Relaxed structures: Ni3Si

In Ni3Si, one Ni atom in 24 was replaced by V or Cr. All runs used one cell of 32 atoms, in which the atoms and the lattice relaxed.

V substituting for Ni in Ni3Si (Pm-3m), 1 in 24, spin-polarized, relaxed in r2SCAN:
{"group": "P4/mmm", "cell": {"a": 6.978, "c": 6.926}, "sites": [["Ni", "1b", 0, 0, 0.5], ["Ni", "1c", 0.5, 0.5, 0], ["Ni", "1d", 0.5, 0.5, 0.5], ["Ni", "2e", 0, 0.5, 0.5], ["Ni", "2f", 0, 0.5, 0], ["Ni", "8s", 0, 0.2517, 0.2477], ["Ni", "8t", 0.2498, 0.5, 0.2524], ["Si", "4j", 0.2595, 0.2595, 0], ["Si", "4k", 0.2482, 0.2482, 0.5], ["V", "1a", 0, 0, 0]]}

V substituting for Ni in Ni3Si (Pm-3m), 1 in 24, spin-polarized, relaxed in PBEsol:
{"group": "P4/mmm", "cell": {"a": 6.964, "c": 6.921}, "sites": [["Ni", "1b", 0, 0, 0.5], ["Ni", "1c", 0.5, 0.5, 0], ["Ni", "1d", 0.5, 0.5, 0.5], ["Ni", "2e", 0, 0.5, 0.5], ["Ni", "2f", 0, 0.5, 0], ["Ni", "8s", 0, 0.2512, 0.2477], ["Ni", "8t", 0.2496, 0.5, 0.2523], ["Si", "4j", 0.2591, 0.2591, 0], ["Si", "4k", 0.2485, 0.2485, 0.5], ["V", "1a", 0, 0, 0]]}

Cr substituting for Ni in Ni3Si (Pm-3m), 1 in 24, spin-polarized, relaxed in r2SCAN:
{"group": "P4/mmm", "cell": {"a": 6.964, "c": 6.942}, "sites": [["Cr", "1a", 0, 0, 0], ["Ni", "1b", 0, 0, 0.5], ["Ni", "1c", 0.5, 0.5, 0], ["Ni", "1d", 0.5, 0.5, 0.5], ["Ni", "2e", 0, 0.5, 0.5], ["Ni", "2f", 0, 0.5, 0], ["Ni", "8s", 0, 0.2519, 0.2496], ["Ni", "8t", 0.25, 0.5, 0.2516], ["Si", "4j", 0.2572, 0.2572, 0], ["Si", "4k", 0.2487, 0.2487, 0.5]]}

Cr substituting for Ni in Ni3Si (Pm-3m), 1 in 24, spin-polarized, relaxed in PBEsol:
{"group": "P4/mmm", "cell": {"a": 6.95, "c": 6.931}, "sites": [["Cr", "1a", 0, 0, 0], ["Ni", "1b", 0, 0, 0.5], ["Ni", "1c", 0.5, 0.5, 0], ["Ni", "1d", 0.5, 0.5, 0.5], ["Ni", "2e", 0, 0.5, 0.5], ["Ni", "2f", 0, 0.5, 0], ["Ni", "8s", 0, 0.2513, 0.2487], ["Ni", "8t", 0.2498, 0.5, 0.2515], ["Si", "4j", 0.2564, 0.2564, 0], ["Si", "4k", 0.2489, 0.2489, 0.5]]}
